Np2O2IBr (Imma)

Np2O2IBr was modelled from NpOI (P4/nmm) by replacing 50% of the I by Br in an ordered pattern.

rev-vdW-DF2: plane-wave DFT (VASP), gave the structure

Computing times, on virtual CPUs of a shared AMD EPYC server
Method | k-points | One run
rev-vdW-DF2 (VASP) | 6×6×6 | 8.5 min on 16 CPUs
rMS-RPBEl (VASP) | 6×6×6 | 14 min on 16 CPUs
One run is the wall time to compute the 12-atom cell from scratch, at fixed geometry with those k-points, plus any analysis of its bands, orbitals and charges, which differs between methods.

rev-vdW-DF2 often misses the gap of magnetic compounds like this one. The formation energy's elemental references include the Br2 molecule and the I2 molecule. In compounds of U, Np and Pu the orbital moment opposes the spin and is usually the larger, so a spin moment doesn't compare with a measured moment. A false metallic state tends to favour parallel spins. Real UO2, for one, is an antiferromagnet, and NpO2 and PuO2 have no ordered moment. Spin-orbit coupling is left out of the properties listed below, though it is strong in a 5f shell. rev-vdW-DF2: Without a Hubbard U, the 5f levels lie too near the Fermi level. The spins were started parallel, and another order may lie lower.

Property | rev-vdW-DF2
Formation energy (eV/atom) | −2.348
Spin moment per atom (μB) | 1.33
Volume per atom (Å³) | 22.65

The crystal is orthorhombic (Imma). Its primitive cell in extended XYZ format, in Å:
12
Lattice="-3.9294 3.9294 0 -3.9399 -3.9399 0 3.9347 0.0053 8.778" pbc="T T T"
O -3.938 -3.938 0
O -3.936 -0.007 0
O -1.972 -1.972 0
O -5.903 -1.973 0
Br 1.967 0.003 6.016
Br -3.932 1.962 2.762
I -1.967 -0.003 5.76
I -3.937 -1.973 3.018
Np -5.902 -0.008 1.194
Np -1.967 -0.003 1.189
Np 0.003 1.967 7.589
Np -0.003 -1.967 7.584